Trigonal Sn2GeSi7 from first principles

The starting structure is that of Si (Fd-3m), with 1/5 of the Si replaced by Sn and 1/10 of the Si replaced by Ge in one ordered arrangement.

How was it computed?
Structure relaxed by r2SCAN in the program VASP. Also run on that structure: WC (ABINIT). Relaxed separately: PBEsol (VASP) and the machine-learned potential PET-OMAD-S.

Computing times, on virtual CPUs of a shared Intel Xeon server
Method | k-points | One run
r2SCAN (VASP) | 9×9×9 | not given
PBEsol (VASP) | 9×9×9 | not given
WC (ABINIT) | 9×9×9 | 27 min on 16 CPUs
SCAN (VASP) | 9×9×9 | not given
PET-OMAD-S | n/a | under 1 s on 1 CPU
One run is the wall time to compute the 10-atom cell from scratch, at fixed geometry with those k-points, plus any analysis of its bands, orbitals and charges, which differs between methods.

The density of states is a broadened average over interpolated bands, and can be 20% or more from the value at the Fermi level itself.

Where are the atoms?
data_Sn2GeSi7
_symmetry_space_group_name_H-M 'R3m'
_symmetry_Int_Tables_number 160
_cell_length_a 4.019
_cell_length_b 4.019
_cell_length_c 49.393
_cell_angle_alpha 90
_cell_angle_beta 90
_cell_angle_gamma 120
loop_
_atom_site_label
_atom_site_fract_x
_atom_site_fract_y
_atom_site_fract_z
Si1 0 0 0.955
Si2 0 0 0.3028
Si3 0 0 0.549
Si4 0 0 0.5019
Si5 0 0 0.7462
Si6 0 0 0.3506
Si7 0 0 0.6986
Ge1 0 0 0.095
Sn1 0 0 0.9023
Sn2 0 0 0.1486

What does the calculation predict?
Band gap (eV): r2SCAN gives 0.02, PBEsol gives 0.00, WC gives 0.00
Formation energy (eV/atom): r2SCAN gives 0.116, PBEsol gives 0.104, PET-OMAD-S gives 0.101
Volume per atom (Å³): r2SCAN gives 23.03, PBEsol gives 22.87, PET-OMAD-S gives 22.87
Bulk modulus (GPa): PET-OMAD-S gives 71
Density of states at E_F (states/eV per atom): PBEsol gives 0.09, WC gives 0.09

What is known of its stability?
At 0 K, PET-OMAD-S finds no imaginary vibration in a supercell of 40 atoms. In r2SCAN it is unstable against its elements.